Monoclinic InSb3Se2Te4 from first principles

This crystal was derived from BiSb3Se2Te4 (Pm; itself made from Sb2Te3 by substitution) by replacing Bi by In.

How was it computed?
VASP relaxed the cell in PBE+D3(BJ), with PBE PAW potentials (Se, In_d, Sb, Te), a 450 eV cutoff, Gaussian smearing of 0.02 eV. A copy was also relaxed with the machine-learned potential PET-OMat-S+D3(BJ).

Computing times, on virtual CPUs of a shared server
Method | k-points | One run
PBE+D3(BJ) (VASP) | 3×6×3 | 3.5 min on 1 CPU
r2SCAN (VASP) | 3×6×3 | 7 min on 1 CPU
PET-OMat-S+D3(BJ) | n/a | 1 s on 1 CPU
One run is the wall time to compute the 10-atom cell from scratch, at fixed geometry with those k-points, plus any analysis of its bands, orbitals and charges, which differs between methods.

Where are the atoms?
The crystal is monoclinic (Pm). Its primitive cell in POSCAR format:
InSb3Se2Te4
1.0
7.2086 0 0.046
0 4.1946 0
-2.3417 0 9.6361
Se Sb Te In
2 3 4 1
Direct
0.7867 0 0.3556
0.2836 0.5 0.3639
0.5995 0 0.795
0.4006 0 0.208
0.1021 0.5 0.802
0.2066 0 0.62
0.9973 0 0.0139
0.7099 0.5 0.6162
0.5055 0.5 0.0086
0.9081 0.5 0.2169

In has 3 Se at 2.76 and 3 Te at 3.08 to 3.15 Å.

What is known of its stability?
At 0 K, PET-OMat-S+D3(BJ) finds no imaginary vibration in a supercell of 80 atoms.

What does the calculation predict?
Formation energy (eV/atom): PBE+D3(BJ) gives −0.207, PET-OMat-S+D3(BJ) gives −0.217
Volume per atom (Å³): PBE+D3(BJ) gives 29.18, PET-OMat-S+D3(BJ) gives 29.17
Bulk modulus (GPa): PET-OMat-S+D3(BJ) gives 41

It has no band gap in PBE+D3(BJ).